Relaxed structures: MnCo4Pd

In MnCo4Pd, every Mn atom was replaced by Fe, Ni or Pt. Each began in the structure of MnCo4Pd, and the atoms and the lattice relaxed within its symmetry.

MnCo4Pd (P2/m), spin-polarized, relaxed in N12 (VASP):
{"group": "P2/m", "cell": {"a": 4.384, "b": 2.568, "c": 6.202, "beta": 91.11}, "sites": [["Co", "2m", 0.334, 0, 0.6498], ["Co", "2n", 0.1626, 0.5, 0.343], ["Mn", "1a", 0, 0, 0], ["Pd", "1e", 0.5, 0.5, 0]]}

MnCo4Pd (P2/m), spin-polarized, relaxed in r2SCAN+rVV10 (our DFT code):
{"group": "P2/m", "cell": {"a": 4.362, "b": 2.637, "c": 6.277, "beta": 92.63}, "sites": [["Co", "2m", 0.3407, 0, 0.6515], ["Co", "2n", 0.1652, 0.5, 0.3461], ["Mn", "1a", 0, 0, 0], ["Pd", "1e", 0.5, 0.5, 0]]}

FeCo4Pd (P2/m), spin-polarized, relaxed in PBEsol (our DFT code):
{"group": "P2/m", "cell": {"a": 4.379, "b": 2.542, "c": 6.145, "beta": 90.36}, "sites": [["Co", "2m", 0.3287, 0, 0.653], ["Co", "2n", 0.1625, 0.5, 0.3398], ["Fe", "1a", 0, 0, 0], ["Pd", "1e", 0.5, 0.5, 0]]}

FeCo4Pd (P2/m), spin-polarized, relaxed in N12 (VASP):
{"group": "P2/m", "cell": {"a": 4.391, "b": 2.546, "c": 6.145, "beta": 90.39}, "sites": [["Co", "2m", 0.3272, 0, 0.6525], ["Co", "2n", 0.1616, 0.5, 0.3394], ["Fe", "1a", 0, 0, 0], ["Pd", "1e", 0.5, 0.5, 0]]}

NiCo4Pd (P2/m), spin-polarized, relaxed in PBEsol (our DFT code):
{"group": "P2/m", "cell": {"a": 4.326, "b": 2.532, "c": 6.138, "beta": 90.58}, "sites": [["Co", "2m", 0.3289, 0, 0.6519], ["Co", "2n", 0.1591, 0.5, 0.3394], ["Ni", "1a", 0, 0, 0], ["Pd", "1e", 0.5, 0.5, 0]]}

NiCo4Pd (P2/m), spin-polarized, relaxed in N12 (VASP):
{"group": "P2/m", "cell": {"a": 4.331, "b": 2.538, "c": 6.15, "beta": 90.63}, "sites": [["Co", "2m", 0.3286, 0, 0.651], ["Co", "2n", 0.1588, 0.5, 0.3398], ["Ni", "1a", 0, 0, 0], ["Pd", "1e", 0.5, 0.5, 0]]}

NiCo4Pd (P2/m), spin-polarized, relaxed in HSE06 (our DFT code):
{"group": "P2/m", "cell": {"a": 4.494, "b": 2.698, "c": 6.295, "beta": 90.02}, "sites": [["Co", "2m", 0.3409, 0, 0.6617], ["Co", "2n", 0.1518, 0.5, 0.3351], ["Ni", "1a", 0, 0, 0], ["Pd", "1e", 0.5, 0.5, 0]]}

PtCo4Pd (P2/m), held on the lattice of MnCo4Pd, spin-polarized, relaxed in r2SCAN (our DFT code):
{"group": "P2/m", "cell": {"a": 4.378, "b": 2.648, "c": 6.303, "beta": 92.63}, "sites": [["Co", "2m", 0.3355, 0, 0.6477], ["Co", "2n", 0.164, 0.5, 0.3474], ["Pd", "1e", 0.5, 0.5, 0], ["Pt", "1a", 0, 0, 0]]}
